Crystal record: Mg3BeO4 (P63mc)

Mg3BeO4 was built from BeO (P63mc) by replacing 75% of the Be by Mg in an ordered pattern.

How was it computed?
VASP relaxed the cell in r2SCAN, with PBE PAW potentials (Be, O, Mg), a 520 eV cutoff, Gaussian smearing of 0.02 eV. That geometry also served for the hybrid HSE06 (VASP).

Computing times, on virtual CPUs of a shared Intel Xeon server
Method | k-points | One run
r2SCAN (VASP) | 6×6×6 | 3.7 min on 1 CPU
mBEEF (VASP) | 6×6×6 | 1.9 min on 2 CPUs
CAM-B3LYP (VASP) | 4×3×3 | 6.3 min on 8 CPUs
HSE06 (VASP) | 4×3×3 | 5.4 min on 8 CPUs
HSE06+BSE (VASP) | 5×5×5 | 12 min on 16 CPUs
One run is the wall time to compute the 16-atom cell from scratch, at fixed geometry with those k-points, plus any analysis of its bands, orbitals and charges, which differs between methods. The time of a method with +BSE in its name includes its semilocal bands and screening, but not the run whose gap it borrows.

For the thermal conductivity, force constants were fitted to randomly displaced supercells, with k-meshes of their own, for the phonons' Boltzmann equation with three-phonon, four-phonon and isotope scattering. The crystal is perfect, ordered and at its 0 K volume, and conduction and scattering by electrons are left out. With r2SCAN or PBEsol, half of about 90 measured crystals came within a fifth and nine in ten within a factor of 2, not counting the softest and most anharmonic, for which no value is given. Where no program gave Born charges under r2SCAN, PBEsol's were used, which in eleven tests changed a value by up to 4%. A random alloy can conduct several times less than an ordered one, and tens of times less if its masses differ widely. A learned potential lacks long-range dipole forces, and is typically 10 to 25% from DFT.

Where are the atoms?
The crystal is hexagonal (P63mc). Its primitive cell in POSCAR format:
Mg3BeO4
1.0
0 0 -4.8818
3.1373 -5.434 0
-3.1373 -5.434 0
Mg Be O
6 2 8
Direct
0.0082 0.8281 0.8439
0.0082 0.8281 0.3281
0.0082 0.3439 0.3281
0.5082 0.1719 0.6719
0.5082 0.1719 0.1561
0.5082 0.6561 0.6719
0.9943 0.3333 0.8333
0.4943 0.6667 0.1667
0.6021 0.8183 0.8635
0.6021 0.8183 0.3183
0.663 0.3333 0.8333
0.6021 0.3635 0.3183
0.1021 0.1817 0.6817
0.1021 0.1817 0.1365
0.1021 0.6365 0.6817
0.163 0.6667 0.1667

What does the calculation predict?
Band gap (eV): r2SCAN gives 4.56, HSE06 gives 5.52
Formation energy (eV/atom): r2SCAN gives −2.885
Volume per atom (Å³): r2SCAN gives 10.40
Mean lattice thermal conductivity at 300 K (W/(m K)): r2SCAN gives 31.4

In r2SCAN the gap is direct in this ordered cell; the valence edge is mainly O p; the conduction edge is mainly O s and Mg s. CAM-B3LYP typically makes a semiconductor's gap 2.5 eV too wide. The hybrid CAM-B3LYP in the program VASP disagrees on the band gap, giving 8.82 eV. Excitons were added by the Bethe-Salpeter equation (HSE06+BSE, in VASP), on PBEsol bands moved rigidly to the gap of HSE06. The equation's k-mesh and limited bands can put its refractive index 5% off, or 10% near the absorption edge. HSE06's gap is often 1 to 3 eV too narrow in a wide-gap crystal, and about 1 eV in a thin film, which puts the excitons too low by as much, and an index up to 15% too high. In HSE06+BSE, the mean refractive index at 589 nm is 1.79.

What is known of its stability?
At 0 K, r2SCAN finds no imaginary vibration at the zone centre. Its r2SCAN energy of mixing from BeO and MgO in the P63mc structure is +61 meV/atom.